Relaxed structures: Ag2Tl2S3Se

In Ag2Tl2S3Se, a fraction x of the Se atoms was replaced by Te. Every composition used one cell of 16 atoms with 2 of these sites, and the atoms and the lattice relaxed.

Ag2Tl2S3Se (P1), relaxed in r2SCAN (VASP):
16
Lattice="6.6211 -2.9725 -0.0277 3.9293 2.9728 5.3685 -2.6923 -5.9458 5.3965" pbc="T T T"
S 2.623 -1.488 1.333
Tl 7.26 -2.966 1.996
S 5.275 -4.463 2.669
Tl 3.291 -2.967 3.345
S 1.305 -4.46 4.037
S 7.926 -1.487 4.009
Ag 6.064 0.093 4.637
Ag -0.557 -2.88 4.665
Se 3.929 -7.297 5.369
Se 3.929 -1.351 5.368
Ag 1.795 -5.855 6.1
Ag 8.417 -2.882 6.073
S 6.552 -4.461 6.701
Tl 4.568 -2.966 7.393
S 2.583 -4.463 8.066
Tl 0.599 -2.967 8.741

Ag2Tl2S3Se (P1), relaxed in PBEsol (VASP):
16
Lattice="6.5835 -2.9373 -0.0015 3.9282 2.9381 5.3175 -2.6559 -5.875 5.3185" pbc="T T T"
S 2.634 -1.465 1.294
Tl 7.228 -2.933 2.004
S 5.255 -4.448 2.656
Tl 3.285 -2.935 3.312
S 1.292 -4.402 4.024
S 7.876 -1.464 4.023
Ag -0.546 -2.845 4.608
Ag 6.037 0.093 4.606
Se 3.928 -7.179 5.317
Se 3.928 -1.304 5.317
Ag 1.82 -5.785 6.028
Ag 8.403 -2.847 6.027
S 6.562 -4.402 6.611
Tl 4.572 -2.933 7.323
S 2.6 -4.448 7.975
Tl 0.629 -2.935 8.631

Ag2Tl2S3Te (P1), relaxed in r2SCAN (VASP):
16
Lattice="6.7221 -3.0072 -0.0141 4.0006 3.0079 5.4861 -2.7229 -6.017 5.5016" pbc="T T T"
S 2.664 -1.517 1.384
Tl 0.65 -0.055 2.119
S 5.361 -4.555 2.734
Tl 3.35 -3.064 3.37
S 1.334 -4.524 4.105
S 8.057 -1.515 4.09
Ag -0.454 -2.853 4.746
Ag 6.269 0.156 4.732
Te 4 -7.32 5.487
Te 4.001 -1.304 5.487
Ag 1.732 -5.866 6.241
Ag 8.455 -2.857 6.226
S 6.664 -4.525 6.871
Tl 4.65 -3.063 7.605
S 2.638 -4.556 8.235
Tl 0.628 -3.065 8.871

Ag2Tl2S3Te (P1), relaxed in PBEsol (VASP):
16
Lattice="6.6826 -2.9747 0.0078 3.9949 2.9755 5.4192 -2.6893 -5.9523 5.4128" pbc="T T T"
S 2.673 -1.494 1.337
Tl 0.656 -0.058 2.095
S 5.338 -4.539 2.711
Tl 3.34 -3.035 3.327
S 1.319 -4.467 4.085
S 8.003 -1.491 4.092
Ag -0.449 -2.824 4.674
Ag 6.235 0.153 4.681
Te 3.994 -7.213 5.421
Te 3.995 -1.262 5.42
Ag 1.753 -5.804 6.158
Ag 8.436 -2.828 6.165
S 6.667 -4.469 6.757
Tl 4.65 -3.034 7.515
S 2.65 -4.54 8.123
Tl 0.651 -3.036 8.739
